Relaxed structures: InGaAlAs3

The amount of Se in InGaAlAs3 was varied, by putting it in place of one As atom (next to 2 Al and 2 In) in cells of 30 and 12 atoms. In each cell the atoms and the lattice relaxed.

InGaAlAs3 (Imm2), relaxed in rev-vdW-DF2 (CP2K):
{"group": "Imm2", "cell": {"a": 4.159, "b": 4.168, "c": 17.685}, "sites": [["Al", "2b", 0, 0.5, 0.6705], ["As", "2a", 0, 0, 0.249], ["As", "2a", 0, 0, 0.5933], ["As", "2a", 0, 0, 0.9081], ["Ga", "2b", 0, 0.5, 0.3289], ["In", "2b", 0, 0.5, 0.0003]]}

Se substituting for As (next to 2 Al and 2 In) in InGaAlAs3 (Imm2), 6.67% Se, relaxed in r2SCAN (VASP):
30
Lattice="4.1232 -8.2451 0 -8.2479 -4.1233 0 -2.0624 -6.1842 -8.783" pbc="T T T"
In -6.186 -18.456 -8.704
In -2.064 -10.404 -8.704
As -4.125 -14.43 -7.178
As -0.023 -14.438 -7.152
As -8.222 -10.317 -7.154
As -4.151 -10.298 -7.154
As 0.021 -10.298 -7.152
Ga -4.128 -12.377 -5.799
Ga -0.001 -12.368 -5.778
Ga -8.245 -8.238 -5.799
Ga -4.118 -8.245 -5.766
Ga -0.007 -8.246 -5.766
As -6.178 -12.363 -4.382
As -2.074 -12.364 -4.387
As -6.195 -8.252 -4.382
As -2.063 -8.246 -4.368
As -2.051 -4.127 -4.387
Al -6.186 -10.307 -2.997
Al -2.048 -10.31 -3.001
Al 2.019 -10.307 -3.05
Al -6.144 -6.184 -3.05
Al -2.077 -6.181 -3.001
As -4.118 -10.316 -1.648
As 0.013 -10.302 -1.632
As -4.138 -6.19 -1.632
As -0.007 -6.175 -1.648
Se 0 -2.061 -1.647
In -4.121 -8.255 -0.01
In -0.004 -8.236 -0.01
In -4.124 -4.123 -0.017

Se substituting for As (next to 2 Al and 2 In) in InGaAlAs3 (Imm2), 6.67% Se, relaxed in PBEsol (VASP):
30
Lattice="4.1225 -8.2287 0 -8.2473 -4.1155 0 -2.0624 -6.1721 -8.7643" pbc="T T T"
In -6.185 -18.424 -8.685
In -2.065 -10.379 -8.685
As -4.125 -14.401 -7.164
As -0.025 -14.408 -7.141
As -8.22 -10.301 -7.141
As -4.153 -10.274 -7.141
As 0.022 -10.279 -7.141
Ga -4.127 -12.349 -5.789
Ga -0.001 -12.344 -5.768
Ga -8.245 -8.225 -5.789
Ga -4.119 -8.225 -5.754
Ga -0.006 -8.233 -5.754
As -6.176 -12.337 -4.38
As -2.074 -12.339 -4.386
As -6.196 -8.237 -4.38
As -2.063 -8.229 -4.366
As -2.051 -4.12 -4.386
Al -6.186 -10.287 -2.988
Al -2.044 -10.29 -2.993
Al 2.022 -10.286 -3.038
Al -6.148 -6.172 -3.038
Al -2.081 -6.169 -2.993
As -4.116 -10.298 -1.642
As 0.013 -10.278 -1.62
As -4.139 -6.181 -1.62
As -0.01 -6.161 -1.642
Se 0 -2.057 -1.63
In -4.119 -8.245 -0.007
In -0.006 -8.214 -0.007
In -4.124 -4.115 -0.016

Se substituting for As (next to 2 Al and 2 In) in InGaAlAs3 (Imm2), 6.67% Se, relaxed in rev-vdW-DF2 (CP2K):
30
Lattice="4.1789 -8.3292 0 -8.3608 -4.1661 0 -2.0909 -6.2477 -8.9196" pbc="T T T"
In 2.086 -14.484 -8.838
In -2.09 -10.505 -8.838
As -4.182 -14.578 -7.305
As -0.029 -14.585 -7.26
As -8.33 -10.431 -7.272
As -4.213 -10.395 -7.272
As 0.025 -10.405 -7.26
Ga -4.185 -12.502 -5.896
Ga -8.358 -8.324 -5.896
Ga -0.002 -12.495 -5.847
Ga -4.18 -8.328 -5.836
Ga -0.003 -8.332 -5.836
As -6.255 -12.488 -4.444
As -2.11 -12.489 -4.45
As -6.288 -8.339 -4.444
As -2.091 -8.33 -4.424
As -2.072 -4.171 -4.45
Al 2.055 -10.413 -3.095
Al -6.237 -6.247 -3.095
Al -6.272 -10.413 -3.041
Al -2.076 -10.417 -3.044
Al -2.107 -6.243 -3.044
As -4.175 -10.426 -1.683
As 0.015 -10.404 -1.67
As -4.197 -6.256 -1.67
As -0.007 -6.235 -1.683
Se 0 -2.082 -1.679
In -4.183 -8.343 -0.016
In 0 -8.317 -0.016
In -4.181 -4.166 -0.028

Se substituting for As (next to 2 Al and 2 In) in InGaAlAs3 (Imm2), 16.7% Se, relaxed in r2SCAN (VASP):
12
Lattice="-4.1462 4.1206 0 -4.1485 -4.123 0 -2.0743 -2.0615 8.8813" pbc="T T T"
In -4.145 -4.05 0.063
In -4.151 -0.074 0.063
As -2.074 -0.001 1.647
As -6.221 -0.002 1.651
Ga -6.232 -2.064 3.041
Ga -6.21 2.06 3.041
As -4.148 -2.062 4.437
As -8.295 -2.063 4.462
Al -4.188 -4.119 5.8
Al -4.108 -0.005 5.8
As -6.222 -4.124 7.218
Se -6.221 -0.002 7.183

Se substituting for As (next to 2 Al and 2 In) in InGaAlAs3 (Imm2), 16.7% Se, relaxed in PBEsol (VASP):
12
Lattice="-4.1434 4.114 0 -4.1495 -4.1202 0 -2.0747 -2.0601 8.8454" pbc="T T T"
In -4.145 -4.047 0.061
In -4.151 -0.077 0.061
As -6.22 -0.005 1.642
As -2.073 -0.002 1.636
Ga -6.229 -2.066 3.027
Ga -6.21 2.057 3.027
As -8.294 -2.065 4.432
As -4.148 -2.062 4.412
Al -4.184 -4.116 5.781
Al -4.112 -0.007 5.781
As -6.223 -4.122 7.191
Se -6.22 -0.005 7.176

Se substituting for As (next to 2 Al and 2 In) in InGaAlAs3 (Imm2), 16.7% Se, relaxed in rev-vdW-DF2 (CP2K):
12
Lattice="-4.2137 4.1742 0 -4.2211 -4.1818 0 -2.1106 -2.0909 8.9889" pbc="T T T"
In -4.229 -4.111 0.054
In -4.209 -0.075 0.054
As -6.326 -0.006 1.653
As -2.109 -0.002 1.675
Ga -6.347 -2.079 3.087
Ga -6.305 2.068 3.087
As -8.437 -2.097 4.529
As -4.219 -2.093 4.495
Al -4.258 -4.173 5.877
Al -4.18 -0.012 5.877
As -6.33 -4.184 7.292
Se -6.326 -0.006 7.265
